Relaxed structures: Al3P2As

Biaxial strain was applied to Al3P2As in the (001) plane. Positive strain is tensile. The atoms and the rest of the lattice relaxed, so that the only stress is the imposed one.

Al3P2As (Imm2), relaxed in r2SCAN (VASP):
{"group": "Imm2", "cell": {"a": 3.918, "b": 11.749, "c": 5.536}, "sites": [["Al", "2a", 0, 0, 0.0109], ["Al", "4d", 0, 0.3292, 0.9946], ["As", "2b", 0, 0.5, 0.2491], ["P", "4d", 0, 0.1675, 0.2505]]}

Al3P2As (Imm2), -1.6% biaxial strain in the (001) plane, relaxed in r2SCAN (VASP):
{"group": "Imm2", "cell": {"a": 3.855, "b": 11.561, "c": 5.621}, "sites": [["Al", "2a", 0, 0, 0.0108], ["Al", "4d", 0, 0.3293, 0.9946], ["As", "2b", 0, 0.5, 0.2491], ["P", "4d", 0, 0.1675, 0.2505]]}

Al3P2As (Imm2), -1.6% biaxial strain in the (001) plane, relaxed in PBEsol (GPAW):
{"group": "Imm2", "cell": {"a": 3.86, "b": 11.572, "c": 5.63}, "sites": [["Al", "2a", 0, 0, 0.9889], ["Al", "4d", 0, 0.3291, 0.0056], ["As", "2b", 0, 0.5, 0.7511], ["P", "4d", 0, 0.1675, 0.7494]]}

Al3P2As (Imm2), -1.6% biaxial strain in the (001) plane, relaxed in LDA (VASP):
{"group": "Imm2", "cell": {"a": 3.835, "b": 11.498, "c": 5.594}, "sites": [["Al", "2a", 0, 0, 0.9891], ["Al", "4d", 0, 0.3292, 0.0055], ["As", "2b", 0, 0.5, 0.7511], ["P", "4d", 0, 0.1675, 0.7494]]}

Al3P2As (Imm2), -0.8% biaxial strain in the (001) plane, relaxed in r2SCAN (VASP):
{"group": "Imm2", "cell": {"a": 3.887, "b": 11.655, "c": 5.579}, "sites": [["Al", "2a", 0, 0, 0.0108], ["Al", "4d", 0, 0.3292, 0.9946], ["As", "2b", 0, 0.5, 0.2491], ["P", "4d", 0, 0.1675, 0.2505]]}

Al3P2As (Imm2), -0.8% biaxial strain in the (001) plane, relaxed in PBEsol (GPAW):
{"group": "Imm2", "cell": {"a": 3.891, "b": 11.666, "c": 5.586}, "sites": [["Al", "2a", 0, 0, 0.9889], ["Al", "4d", 0, 0.329, 0.0056], ["As", "2b", 0, 0.5, 0.7511], ["P", "4d", 0, 0.1675, 0.7494]]}

Al3P2As (Imm2), -0.8% biaxial strain in the (001) plane, relaxed in LDA (VASP):
{"group": "Imm2", "cell": {"a": 3.867, "b": 11.591, "c": 5.55}, "sites": [["Al", "2a", 0, 0, 0.0109], ["Al", "4d", 0, 0.3292, 0.9945], ["As", "2b", 0, 0.5, 0.2489], ["P", "4d", 0, 0.1675, 0.2506]]}

Al3P2As (Imm2), +0.8% biaxial strain in the (001) plane, relaxed in r2SCAN (VASP):
{"group": "Imm2", "cell": {"a": 3.95, "b": 11.843, "c": 5.493}, "sites": [["Al", "2a", 0, 0, 0.0109], ["Al", "4d", 0, 0.3292, 0.9945], ["As", "2b", 0, 0.5, 0.2491], ["P", "4d", 0, 0.1674, 0.2505]]}

Al3P2As (Imm2), +0.8% biaxial strain in the (001) plane, relaxed in PBEsol (GPAW):
{"group": "Imm2", "cell": {"a": 3.954, "b": 11.854, "c": 5.494}, "sites": [["Al", "2a", 0, 0, 0.0113], ["Al", "4d", 0, 0.329, 0.9943], ["As", "2b", 0, 0.5, 0.2488], ["P", "4d", 0, 0.1674, 0.2506]]}

Al3P2As (Imm2), +1.6% biaxial strain in the (001) plane, relaxed in r2SCAN (VASP):
{"group": "Imm2", "cell": {"a": 3.981, "b": 11.937, "c": 5.449}, "sites": [["Al", "2a", 0, 0, 0.011], ["Al", "4d", 0, 0.3292, 0.9945], ["As", "2b", 0, 0.5, 0.2491], ["P", "4d", 0, 0.1674, 0.2505]]}

Al3P2As (Imm2), +1.6% biaxial strain in the (001) plane, relaxed in PBEsol (GPAW):
{"group": "Imm2", "cell": {"a": 3.986, "b": 11.948, "c": 5.447}, "sites": [["Al", "2a", 0, 0, 0.0113], ["Al", "4d", 0, 0.329, 0.9943], ["As", "2b", 0, 0.5, 0.2488], ["P", "4d", 0, 0.1674, 0.2507]]}

Al3P2As (Imm2), +1.6% biaxial strain in the (001) plane, other dimensions held, relaxed in r2SCAN (VASP):
{"group": "Imm2", "cell": {"a": 3.981, "b": 11.937, "c": 5.536}, "sites": [["Al", "2a", 0, 0, 0.0108], ["Al", "4d", 0, 0.3292, 0.9946], ["As", "2b", 0, 0.5, 0.2492], ["P", "4d", 0, 0.1674, 0.2504]]}

Al3P2As (Imm2), +1.6% biaxial strain in the (001) plane, other dimensions held, relaxed in PBEsol (GPAW):
{"group": "Imm2", "cell": {"a": 3.986, "b": 11.948, "c": 5.54}, "sites": [["Al", "2a", 0, 0, 0.9888], ["Al", "4d", 0, 0.329, 0.0057], ["As", "2b", 0, 0.5, 0.751], ["P", "4d", 0, 0.1675, 0.7495]]}

Al3P2As (Imm2), +1.6% biaxial strain in the (001) plane, other dimensions held, relaxed in LDA (VASP):
{"group": "Imm2", "cell": {"a": 3.96, "b": 11.872, "c": 5.505}, "sites": [["Al", "2a", 0, 0, 0.011], ["Al", "4d", 0, 0.3292, 0.9945], ["As", "2b", 0, 0.5, 0.2491], ["P", "4d", 0, 0.1674, 0.2505]]}
